Relaxed structures: Zn2SnGeO6

One point defect at a time was put into Zn2SnGeO6: Ge vacancy; Sn-on-Ge antisite. The perfect cell has 40 atoms. Its lattice was held, and the atoms relaxed.

A neutral Ge vacancy in Zn2SnGeO6 (R3), 40-atom cell, spin-polarized, relaxed in PBE (VASP):
{"group": "R3", "cell": {"a": 10.445, "c": 13.77}, "sites": [["Ge", "9b", 0.0028, 0.5032, 0.0004], ["O", "9b", 0.006, 0.1807, 0.2616], ["O", "9b", 0.0157, 0.6721, 0.9389], ["O", "9b", 0.0209, 0.8347, 0.4277], ["O", "9b", 0.0212, 0.3348, 0.4201], ["O", "9b", 0.0215, 0.1923, 0.9313], ["O", "9b", 0.1583, 0.1489, 0.1035], ["O", "9b", 0.1654, 0.0213, 0.5977], ["O", "9b", 0.1663, 0.6908, 0.4292], ["Sn", "3a", 0, 0, 0.494], ["Sn", "9b", 0.0053, 0.5008, 0.4957], ["Zn", "3a", 0, 0, 0.192], ["Zn", "3a", 0, 0, 0.7121], ["Zn", "9b", 0.0033, 0.5014, 0.2217], ["Zn", "9b", 0.0145, 0.5093, 0.7098]]}
